Relaxed structures: CoNi3Cu2

In CoNi3Cu2, every Cu atom was replaced by Mn, Pd or Pt. Each began in the structure of CoNi3Cu2, and the atoms and the lattice relaxed within its symmetry.

CoNi3Cu2 (P3m1), spin-polarized, relaxed in HSEsol:
{"group": "P3m1", "cell": {"a": 2.463, "c": 12.426}, "sites": [["Co", "1b", "1/3", "2/3", 0.6666], ["Cu", "1b", "1/3", "2/3", 0.1655], ["Cu", "1c", "2/3", "1/3", 0.3343], ["Ni", "1a", 0, 0, 0.5024], ["Ni", "1a", 0, 0, 0.997], ["Ni", "1c", "2/3", "1/3", 0.8342]]}

CoNi3Cu2 (P3m1), spin-polarized, relaxed in HSE06 (doubtful):
{"group": "P3m1", "cell": {"a": 2.518, "c": 12.659}, "sites": [["Co", "1b", "1/3", "2/3", 0.669], ["Cu", "1b", "1/3", "2/3", 0.164], ["Cu", "1c", "2/3", "1/3", 0.3329], ["Ni", "1a", 0, 0, 0.5037], ["Ni", "1a", 0, 0, 0.9963], ["Ni", "1c", "2/3", "1/3", 0.834]]}

CoNi3Mn2 (P3m1), spin-polarized, relaxed in HSE06 (doubtful):
{"group": "P3m1", "cell": {"a": 2.729, "c": 12.524}, "sites": [["Co", "1b", "1/3", "2/3", 0.676], ["Mn", "1b", "1/3", "2/3", 0.1453], ["Mn", "1c", "2/3", "1/3", 0.3414], ["Ni", "1a", 0, 0, 0.516], ["Ni", "1a", 0, 0, 0.9895], ["Ni", "1c", "2/3", "1/3", 0.8317]]}

CoNi3Pd2 (P3m1), spin-polarized, relaxed in HSEsol:
{"group": "P3m1", "cell": {"a": 2.605, "c": 12.531}, "sites": [["Co", "1b", "1/3", "2/3", 0.6715], ["Ni", "1a", 0, 0, 0.516], ["Ni", "1a", 0, 0, 0.9866], ["Ni", "1c", "2/3", "1/3", 0.8278], ["Pd", "1b", "1/3", "2/3", 0.1537], ["Pd", "1c", "2/3", "1/3", 0.3443]]}

CoNi3Pd2 (P3m1), spin-polarized, relaxed in HSE06:
{"group": "P3m1", "cell": {"a": 2.696, "c": 12.542}, "sites": [["Co", "1b", "1/3", "2/3", 0.6709], ["Ni", "1a", 0, 0, 0.5141], ["Ni", "1a", 0, 0, 0.9893], ["Ni", "1c", "2/3", "1/3", 0.8279], ["Pd", "1b", "1/3", "2/3", 0.1544], ["Pd", "1c", "2/3", "1/3", 0.3433]]}

CoNi3Pt2 (P3m1), spin-polarized, relaxed in PBEsol:
{"group": "P3m1", "cell": {"a": 2.616, "c": 12.476}, "sites": [["Co", "1b", "1/3", "2/3", 0.6724], ["Ni", "1a", 0, 0, 0.5203], ["Ni", "1a", 0, 0, 0.9808], ["Ni", "1c", "2/3", "1/3", 0.8267], ["Pt", "1b", "1/3", "2/3", 0.1514], ["Pt", "1c", "2/3", "1/3", 0.3483]]}

CoNi3Pt2 (P3m1), spin-polarized, relaxed in HSEsol:
{"group": "P3m1", "cell": {"a": 2.621, "c": 12.638}, "sites": [["Co", "1b", "1/3", "2/3", 0.6724], ["Ni", "1a", 0, 0, 0.5187], ["Ni", "1a", 0, 0, 0.9838], ["Ni", "1c", "2/3", "1/3", 0.8267], ["Pt", "1b", "1/3", "2/3", 0.1507], ["Pt", "1c", "2/3", "1/3", 0.3476]]}

CoNi3Pt2 (P3m1), spin-polarized, relaxed in HSE06:
{"group": "P3m1", "cell": {"a": 2.691, "c": 12.698}, "sites": [["Co", "1b", "1/3", "2/3", 0.6717], ["Ni", "1a", 0, 0, 0.5168], ["Ni", "1a", 0, 0, 0.9871], ["Ni", "1c", "2/3", "1/3", 0.827], ["Pt", "1b", "1/3", "2/3", 0.1518], ["Pt", "1c", "2/3", "1/3", 0.3457]]}

CoNi3Pd2 (P3m1), held on the lattice of CoNi3Cu2, spin-polarized, relaxed in r2SCAN:
{"group": "P3m1", "cell": {"a": 2.474, "c": 12.239}, "sites": [["Co", "1b", "1/3", "2/3", 0.6718], ["Ni", "1a", 0, 0, 0.5183], ["Ni", "1a", 0, 0, 0.9823], ["Ni", "1c", "2/3", "1/3", 0.8278], ["Pd", "1b", "1/3", "2/3", 0.1541], ["Pd", "1c", "2/3", "1/3", 0.3457]]}

CoNi3Pd2 (P3m1), held on the lattice of CoNi3Cu2, spin-polarized, relaxed in HSEsol:
{"group": "P3m1", "cell": {"a": 2.463, "c": 12.426}, "sites": [["Co", "1b", "1/3", "2/3", 0.6723], ["Ni", "1a", 0, 0, 0.5176], ["Ni", "1a", 0, 0, 0.9822], ["Ni", "1c", "2/3", "1/3", 0.8279], ["Pd", "1b", "1/3", "2/3", 0.155], ["Pd", "1c", "2/3", "1/3", 0.3451]]}

CoNi3Pd2 (P3m1), held on the lattice of CoNi3Cu2, spin-polarized, relaxed in HSE06:
{"group": "P3m1", "cell": {"a": 2.517, "c": 12.661}, "sites": [["Co", "1b", "1/3", "2/3", 0.6721], ["Ni", "1a", 0, 0, 0.5169], ["Ni", "1a", 0, 0, 0.9829], ["Ni", "1c", "2/3", "1/3", 0.8279], ["Pd", "1b", "1/3", "2/3", 0.1552], ["Pd", "1c", "2/3", "1/3", 0.3449]]}
